Relaxed structures: Sr2CaPbTe4

In Sr2CaPbTe4, every Ca atom was replaced by Mg, Zn, Cd or Ba. Each began in the structure of Sr2CaPbTe4, and the atoms and the lattice relaxed within its symmetry.

Sr2MgPbTe4 (P2/m), relaxed in PBEsol:
{"group": "P2/m", "cell": {"a": 7.85, "b": 4.527, "c": 7.871, "beta": 109.37}, "sites": [["Mg", "1e", 0.5, 0.5, 0], ["Pb", "1g", 0.5, 0, 0.5], ["Sr", "1a", 0, 0, 0], ["Sr", "1f", 0, 0.5, 0.5], ["Te", "2m", 0.2734, 0, 0.7695], ["Te", "2n", 0.2644, 0.5, 0.2421]]}

Sr2ZnPbTe4 (P2/m), unstable to distortion according to a learned potential, relaxed in PBEsol:
{"group": "P2/m", "cell": {"a": 7.825, "b": 4.466, "c": 7.835, "beta": 109.34}, "sites": [["Pb", "1g", 0.5, 0, 0.5], ["Sr", "1a", 0, 0, 0], ["Sr", "1e", 0.5, 0.5, 0], ["Te", "2m", 0.2197, 0, 0.7157], ["Te", "2n", 0.24, 0.5, 0.2659], ["Zn", "1f", 0, 0.5, 0.5]]}

Sr2CdPbTe4 (P2/m), relaxed in PBEsol:
{"group": "P2/m", "cell": {"a": 7.886, "b": 4.545, "c": 7.9, "beta": 109.65}, "sites": [["Cd", "1e", 0.5, 0.5, 0], ["Pb", "1g", 0.5, 0, 0.5], ["Sr", "1a", 0, 0, 0], ["Sr", "1f", 0, 0.5, 0.5], ["Te", "2m", 0.2733, 0, 0.7687], ["Te", "2n", 0.2611, 0.5, 0.2456]]}

Sr2BaPbTe4 (P2/m), relaxed in PBEsol:
{"group": "P2/m", "cell": {"a": 8.146, "b": 4.708, "c": 8.178, "beta": 109.44}, "sites": [["Ba", "1f", 0, 0.5, 0.5], ["Pb", "1g", 0.5, 0, 0.5], ["Sr", "1a", 0, 0, 0], ["Sr", "1e", 0.5, 0.5, 0], ["Te", "2m", 0.2604, 0, 0.7573], ["Te", "2n", 0.2581, 0.5, 0.2492]]}
